Relaxed structures: TaNbN

One point defect at a time was put into TaNbN: Ta vacancy; N interstitial. The perfect cell has 24 atoms. Its lattice was held, and the atoms relaxed.

A neutral Ta vacancy in TaNbN (P4/nmm), 24-atom cell, relaxed in PBE:
{"group": "I4mm", "cell": {"a": 6.298, "c": 16.024}, "sites": [["N", "2a", 0, 0, 0.4363], ["N", "2a", 0, 0, 0.9376], ["N", "4b", 0, 0.5, 0.4375], ["N", "8c", 0.2454, 0.2454, 0.0635], ["Nb", "2a", 0, 0, 0.2925], ["Nb", "2a", 0, 0, 0.8112], ["Nb", "4b", 0, 0.5, 0.2997], ["Nb", "8c", 0.2414, 0.2414, 0.6949], ["Ta", "2a", 0, 0, 0.0667], ["Ta", "4b", 0, 0.5, 0.0733], ["Ta", "8c", 0.2365, 0.2365, 0.4305]]}

A neutral N interstitial in TaNbN (P4/nmm), 24-atom cell, relaxed in PBE:
{"group": "I4mm", "cell": {"a": 6.298, "c": 16.024}, "sites": [["N", "2a", 0, 0, 0.4313], ["N", "2a", 0, 0, 0.6876], ["N", "2a", 0, 0, 0.9471], ["N", "4b", 0, 0.5, 0.4406], ["N", "8c", 0.2495, 0.2495, 0.0605], ["Nb", "2a", 0, 0, 0.2993], ["Nb", "2a", 0, 0, 0.813], ["Nb", "4b", 0, 0.5, 0.3028], ["Nb", "8c", 0.2448, 0.2448, 0.6985], ["Ta", "2a", 0, 0, 0.0819], ["Ta", "2a", 0, 0, 0.5628], ["Ta", "4b", 0, 0.5, 0.078], ["Ta", "8c", 0.2487, 0.2487, 0.922]]}
